Relaxed structures: LaYCN2O2

In LaYCN2O2, every Y atom was replaced by Al or In. Each began in the structure of LaYCN2O2, and the atoms and the lattice relaxed within its symmetry.

LaYCN2O2 (P3m1), relaxed in vdW-DF3-opt1 (Quantum ESPRESSO):
{"group": "P3m1", "cell": {"a": 3.839, "c": 8.283}, "sites": [["C", "1a", 0, 0, 0.6737], ["La", "1b", "1/3", "2/3", 0.0009], ["N", "1a", 0, 0, 0.5246], ["N", "1a", 0, 0, 0.8233], ["O", "1b", "1/3", "2/3", 0.2949], ["O", "1c", "2/3", "1/3", 0.09], ["Y", "1c", "2/3", "1/3", 0.3607]]}

LaYCN2O2 (P3m1), relaxed in r2SCAN+rVV10 (our DFT code):
{"group": "P3m1", "cell": {"a": 3.844, "c": 8.288}, "sites": [["C", "1a", 0, 0, 0.6736], ["La", "1b", "1/3", "2/3", 0.0012], ["N", "1a", 0, 0, 0.5256], ["N", "1a", 0, 0, 0.822], ["O", "1b", "1/3", "2/3", 0.2949], ["O", "1c", "2/3", "1/3", 0.0896], ["Y", "1c", "2/3", "1/3", 0.3611]]}

LaAlCN2O2 (P3m1), unstable to distortion according to a learned potential, relaxed in PBEsol (our DFT code):
{"group": "P3m1", "cell": {"a": 3.609, "c": 8.083}, "sites": [["Al", "1c", "2/3", "1/3", 0.348], ["C", "1a", 0, 0, 0.6621], ["La", "1b", "1/3", "2/3", 0.0015], ["N", "1a", 0, 0, 0.5108], ["N", "1a", 0, 0, 0.8163], ["O", "1b", "1/3", "2/3", 0.3122], ["O", "1c", "2/3", "1/3", 0.1171]]}

LaAlCN2O2 (P3m1), unstable to distortion according to a learned potential, relaxed in vdW-DF3-opt1 (Quantum ESPRESSO):
{"group": "P3m1", "cell": {"a": 3.609, "c": 8.157}, "sites": [["Al", "1c", "2/3", "1/3", 0.3483], ["C", "1a", 0, 0, 0.6619], ["La", "1b", "1/3", "2/3", 0.0005], ["N", "1a", 0, 0, 0.5117], ["N", "1a", 0, 0, 0.8152], ["O", "1b", "1/3", "2/3", 0.3126], ["O", "1c", "2/3", "1/3", 0.1178]]}

LaAlCN2O2 (P3m1), unstable to distortion according to a learned potential, relaxed in r2SCAN+rVV10 (our DFT code):
{"group": "P3m1", "cell": {"a": 3.599, "c": 8.143}, "sites": [["Al", "1c", "2/3", "1/3", 0.3471], ["C", "1a", 0, 0, 0.6616], ["La", "1b", "1/3", "2/3", 0.0007], ["N", "1a", 0, 0, 0.5125], ["N", "1a", 0, 0, 0.8142], ["O", "1b", "1/3", "2/3", 0.3129], ["O", "1c", "2/3", "1/3", 0.1191]]}

LaAlCN2O2 (P3m1), unstable to distortion according to a learned potential, relaxed in LDA (CP2K):
{"group": "P3m1", "cell": {"a": 3.594, "c": 8.034}, "sites": [["Al", "1c", "2/3", "1/3", 0.349], ["C", "1a", 0, 0, 0.6613], ["La", "1b", "1/3", "2/3", 0.0019], ["N", "1a", 0, 0, 0.5095], ["N", "1a", 0, 0, 0.8159], ["O", "1b", "1/3", "2/3", 0.3124], ["O", "1c", "2/3", "1/3", 0.1182]]}

LaInCN2O2 (P3m1), relaxed in PBEsol (our DFT code):
{"group": "P3m1", "cell": {"a": 3.755, "c": 8.29}, "sites": [["C", "1a", 0, 0, 0.6699], ["In", "1c", "2/3", "1/3", 0.3659], ["La", "1b", "1/3", "2/3", 0.0008], ["N", "1a", 0, 0, 0.5205], ["N", "1a", 0, 0, 0.8185], ["O", "1b", "1/3", "2/3", 0.3024], ["O", "1c", "2/3", "1/3", 0.09]]}

LaInCN2O2 (P3m1), relaxed in vdW-DF3-opt1 (Quantum ESPRESSO):
{"group": "P3m1", "cell": {"a": 3.76, "c": 8.332}, "sites": [["C", "1a", 0, 0, 0.6695], ["In", "1c", "2/3", "1/3", 0.3659], ["La", "1b", "1/3", "2/3", 0.0001], ["N", "1a", 0, 0, 0.5206], ["N", "1a", 0, 0, 0.8178], ["O", "1b", "1/3", "2/3", 0.3026], ["O", "1c", "2/3", "1/3", 0.0917]]}

LaInCN2O2 (P3m1), relaxed in r2SCAN+rVV10 (our DFT code):
{"group": "P3m1", "cell": {"a": 3.752, "c": 8.326}, "sites": [["C", "1a", 0, 0, 0.6688], ["In", "1c", "2/3", "1/3", 0.3655], ["La", "1b", "1/3", "2/3", 0.0006], ["N", "1a", 0, 0, 0.5209], ["N", "1a", 0, 0, 0.8162], ["O", "1b", "1/3", "2/3", 0.3035], ["O", "1c", "2/3", "1/3", 0.0926]]}

LaInCN2O2 (P3m1), relaxed in LDA (CP2K):
{"group": "P3m1", "cell": {"a": 3.737, "c": 8.243}, "sites": [["C", "1a", 0, 0, 0.6694], ["In", "1c", "2/3", "1/3", 0.3664], ["La", "1b", "1/3", "2/3", 0.0003], ["N", "1a", 0, 0, 0.5197], ["N", "1a", 0, 0, 0.8185], ["O", "1b", "1/3", "2/3", 0.3024], ["O", "1c", "2/3", "1/3", 0.0915]]}

LaInCN2O2 (P3m1), held on the lattice of LaYCN2O2, relaxed in r2SCAN (our DFT code):
{"group": "P3m1", "cell": {"a": 3.859, "c": 8.302}, "sites": [["C", "1a", 0, 0, 0.6698], ["In", "1c", "2/3", "1/3", 0.3628], ["La", "1b", "1/3", "2/3", 0.0025], ["N", "1a", 0, 0, 0.5211], ["N", "1a", 0, 0, 0.8179], ["O", "1b", "1/3", "2/3", 0.3032], ["O", "1c", "2/3", "1/3", 0.0908]]}

LaInCN2O2 (P3m1), held on the lattice of LaYCN2O2, relaxed in PBEsol (our DFT code):
{"group": "P3m1", "cell": {"a": 3.834, "c": 8.231}, "sites": [["C", "1a", 0, 0, 0.6706], ["In", "1c", "2/3", "1/3", 0.3639], ["La", "1b", "1/3", "2/3", 0.0023], ["N", "1a", 0, 0, 0.5198], ["N", "1a", 0, 0, 0.8204], ["O", "1b", "1/3", "2/3", 0.3025], ["O", "1c", "2/3", "1/3", 0.0887]]}

LaInCN2O2 (P3m1), held on the lattice of LaYCN2O2, relaxed in vdW-DF3-opt1 (Quantum ESPRESSO):
{"group": "P3m1", "cell": {"a": 3.839, "c": 8.283}, "sites": [["C", "1a", 0, 0, 0.6702], ["In", "1c", "2/3", "1/3", 0.3639], ["La", "1b", "1/3", "2/3", 0.0015], ["N", "1a", 0, 0, 0.5201], ["N", "1a", 0, 0, 0.8197], ["O", "1b", "1/3", "2/3", 0.3027], ["O", "1c", "2/3", "1/3", 0.09]]}

LaInCN2O2 (P3m1), held on the lattice of LaYCN2O2, relaxed in r2SCAN+rVV10 (our DFT code):
{"group": "P3m1", "cell": {"a": 3.844, "c": 8.288}, "sites": [["C", "1a", 0, 0, 0.6696], ["In", "1c", "2/3", "1/3", 0.3631], ["La", "1b", "1/3", "2/3", 0.0023], ["N", "1a", 0, 0, 0.5206], ["N", "1a", 0, 0, 0.818], ["O", "1b", "1/3", "2/3", 0.3033], ["O", "1c", "2/3", "1/3", 0.0911]]}

LaInCN2O2 (P3m1), held on the lattice of LaYCN2O2, relaxed in LDA (CP2K):
{"group": "P3m1", "cell": {"a": 3.804, "c": 8.183}, "sites": [["C", "1a", 0, 0, 0.6699], ["In", "1c", "2/3", "1/3", 0.3648], ["La", "1b", "1/3", "2/3", 0.0014], ["N", "1a", 0, 0, 0.5189], ["N", "1a", 0, 0, 0.8203], ["O", "1b", "1/3", "2/3", 0.3028], ["O", "1c", "2/3", "1/3", 0.0899]]}
